Crystal record: Cu4Zn2Ge2Se5S3 (P1)

This crystal was derived from Cu2ZnSiS4 (Pmn21) by replacing 62.5% of the S by Se in an ordered pattern, then replacing Si by Ge.

Method
Structure relaxed by HSE06 in our DFT code. Also run on that structure: G0W0@HSE06 (VASP).

Computing times, on virtual CPUs of a shared AMD EPYC server
Method | k-points | One run
HSE06 (our DFT code) | 2×3×3 | 2.2 min on 2 CPUs
r2SCAN (our DFT code) | 3×4×4 | 3 min on 1 CPU
mBJ (VASP) | 3×4×4 | not given
G0W0@HSE06 (VASP) | 1×2×2 | not given
evGW0@r2SCAN (VASP) | 1×2×2 | not given
One run is the wall time to compute the 16-atom cell from scratch, at fixed geometry with those k-points, plus any analysis of its bands, orbitals and charges, which differs between methods. Semilocal runs correct the energies, forces and stresses of HSE06 (our DFT code) for a coarse k-mesh, and a single run's time leaves them out.

The G0W0@HSE06 gap is rough, as its basis and k-mesh aren't fully converged. The formation energy's elemental references include the S8 molecule. The HSE06 k-mesh is coarse, which can put its gap about 0.05 eV off.

Structure
The crystal is triclinic (P1). Its primitive cell in extended XYZ format, in Å:
16
Lattice="-7.7248 -0.002 -0.0029 0.0177 0.0051 -6.7773 0.0091 -6.3861 -0.0024" pbc="T T T"
Ge -7.704 -6.384 -2.255
Ge -3.887 -3.187 -4.559
Se -7.688 -0.791 -4.477
Se -3.886 -3.995 -2.337
Se -1.899 -0.826 -1.115
Se -1.956 -4.007 -5.69
Se -5.822 -0.816 -1.077
S -7.685 -4.125 -2.213
S -3.877 -0.928 -4.606
S -5.714 -3.97 -5.637
Cu -2.006 -0.04 -5.563
Cu -1.838 -3.244 -1.256
Cu -5.681 -6.269 -5.573
Cu -5.878 -3.259 -1.077
Zn -7.653 -3.272 -4.398
Zn -3.868 -0.08 -2.431

Properties
Method | Band gap (eV) | Formation energy (eV/atom) | Volume per atom (Å³)
HSE06 | 1.35 | −0.527 | 20.90
G0W0@HSE06 | 1.46 | n/a | n/a

In HSE06 the gap is direct. The self-consistent evGW0@r2SCAN in the program VASP gives a band gap of 1.07 eV. Local-orbital LDA in the program GPAW disagrees on the band gap, giving 0.04 eV. PBEsol in our DFT code disagrees on the band gap, giving 0.12 eV.

Stability
At 0 K, HSE06 finds no imaginary vibration at the zone centre.